Relaxed structures: Ru

Films of Ru with (0001) faces were cut to different thicknesses. Each has the bulk's composition, and bare surfaces. The in-plane lattice was held at the bulk's, and all atoms relaxed.

Ru (P63/mmc), relaxed in PBE (VASP):
{"group": "P6_3/mmc", "cell": {"a": 2.722, "c": 4.289}, "sites": [["Ru", "2c", "1/3", "2/3", 0.25]]}

The (0001) surface of Ru (P63/mmc), 4.3 Å film, relaxed in PBE (VASP):
2
Lattice="2.7218 0 0 -1.3609 2.3571 0 0 0 15.1447" pbc="T T F"
Ru 0 1.571 6.576
Ru 1.361 0.786 8.569

The (0001) surface of Ru (P63/mmc), 4.3 Å film, relaxed in LDA (Quantum ESPRESSO):
2
Lattice="2.6762 0 0 -1.3381 2.3176 0 0 0 15.1447" pbc="T T F"
Ru 0 1.545 6.592
Ru 1.338 0.773 8.553

The (0001) surface of Ru (P63/mmc), 6.4 Å film, relaxed in PBE (VASP):
3
Lattice="2.7218 0 0 -1.3609 2.3571 0 0 0 17.2893" pbc="T T F"
Ru 0 1.571 6.574
Ru 1.361 0.786 8.645
Ru 0 1.571 10.716

The (0001) surface of Ru (P63/mmc), 6.4 Å film, relaxed in LDA (Quantum ESPRESSO):
3
Lattice="2.6762 0 0 -1.3381 2.3176 0 0 0 17.2893" pbc="T T F"
Ru 0 1.545 6.607
Ru 1.338 0.773 8.645
Ru 0 1.545 10.682

The (0001) surface of Ru (P63/mmc), 8.6 Å film, relaxed in PBE (VASP):
4
Lattice="2.7218 0 0 -1.3609 2.3571 0 0 0 19.434" pbc="T T F"
Ru 0 1.571 6.568
Ru 1.361 0.786 8.637
Ru 0 1.571 10.797
Ru 1.361 0.786 12.866

The (0001) surface of Ru (P63/mmc), 8.6 Å film, relaxed in LDA (Quantum ESPRESSO):
4
Lattice="2.6762 0 0 -1.3381 2.3176 0 0 0 19.434" pbc="T T F"
Ru 0 1.545 6.618
Ru 1.338 0.773 8.656
Ru 0 1.545 10.778
Ru 1.338 0.773 12.815

The (0001) surface of Ru (P63/mmc), 10.7 Å film, relaxed in PBE (VASP):
5
Lattice="2.7218 0 0 -1.3609 2.3571 0 0 0 21.5786" pbc="T T F"
Ru 0 1.571 6.562
Ru 1.361 0.786 8.629
Ru 0 1.571 10.789
Ru 1.361 0.786 12.95
Ru 0 1.571 15.017

The (0001) surface of Ru (P63/mmc), 10.7 Å film, relaxed in LDA (Quantum ESPRESSO):
5
Lattice="2.6762 0 0 -1.3381 2.3176 0 0 0 21.5786" pbc="T T F"
Ru 0 1.545 6.631
Ru 1.338 0.773 8.665
Ru 0 1.545 10.789
Ru 1.338 0.773 12.914
Ru 0 1.545 14.948
